Relaxed structures: HfTiGeSi3

Films of HfTiGeSi3 with (100) faces were cut to different thicknesses. Each has the bulk's composition, and bare surfaces. Indices refer to the conventional cell of the ordered crystal (C2). The in-plane lattice was held at the bulk's, and all atoms relaxed.

HfTiGeSi3 (C2), relaxed in PBEsol:
{"group": "C2", "cell": {"a": 4.942, "b": 8.461, "c": 5.018, "beta": 119.5}, "sites": [["Ge", "2b", 0, 0.5866, 0.5], ["Hf", "2b", 0, 0.2498, 0.5], ["Si", "2a", 0, 0.1613, 0], ["Si", "2a", 0, 0.8425, 0], ["Si", "2b", 0, 0.9113, 0.5], ["Ti", "2a", 0, 0.4985, 0]]}

The (100) surface of HfTiGeSi3 (C2), 4.3 Å film, relaxed in PBEsol:
12
Lattice="5.0175 0 0 0 8.4611 0 0 0 15.1517" pbc="T T F"
Si 0.234 4.55 6.427
Si 3.426 6.135 6.37
Ge 1.43 7.817 6.397
Si 3.747 2.611 6.49
Hf 1.271 2.029 6.602
Ti 3.976 0.125 7.177
Ti 2.43 4.356 7.974
Hf 0.118 6.259 8.549
Si 1.155 0.32 8.724
Si 2.659 6.842 8.662
Si 2.98 1.904 8.782
Ge 4.976 3.587 8.755

The (100) surface of HfTiGeSi3 (C2), 6.5 Å film, relaxed in PBEsol:
18
Lattice="5.0175 0 0 0 8.4611 0 0 0 17.3034" pbc="T T F"
Ge 1.301 7.75 6.356
Hf 1.289 2.036 6.472
Ti 3.824 0.018 6.624
Si 3.77 2.73 6.571
Si 1.049 4.772 6.569
Si 3.311 5.852 6.7
Si 0.089 0.755 8.652
Si 2.598 1.365 8.652
Ge 0.089 3.47 8.652
Ti 2.598 4.208 8.652
Hf 0.089 6.379 8.652
Si 2.598 7.309 8.652
Si 1.886 5.852 10.604
Ti 1.372 0.018 10.679
Si 1.427 2.73 10.732
Si 4.148 4.772 10.734
Hf 3.907 2.036 10.831
Ge 3.895 7.75 10.948

The (100) surface of HfTiGeSi3 (C2), 8.6 Å film, relaxed in PBEsol:
24
Lattice="5.0175 0 0 0 8.4611 0 0 0 19.4552" pbc="T T F"
Ge 1.263 7.822 6.37
Hf 1.312 2.038 6.528
Si 1.013 4.704 6.467
Si 3.789 2.64 6.644
Ti 3.799 0.015 6.704
Si 3.087 5.958 6.672
Hf 0.057 6.318 8.479
Ge 0.059 3.477 8.621
Ti 2.588 4.224 8.593
Si 0.177 0.747 8.709
Si 2.657 1.345 8.723
Si 2.552 7.247 8.741
Si 1.435 3.017 10.715
Si 3.81 4.977 10.747
Si 1.33 5.575 10.732
Ge 3.928 7.708 10.834
Ti 1.398 8.455 10.862
Hf 3.93 2.088 10.976
Si 0.9 1.728 12.783
Ti 0.188 4.246 12.751
Si 0.197 6.87 12.811
Hf 2.675 6.269 12.927
Si 2.974 0.473 12.989
Ge 2.724 3.592 13.085
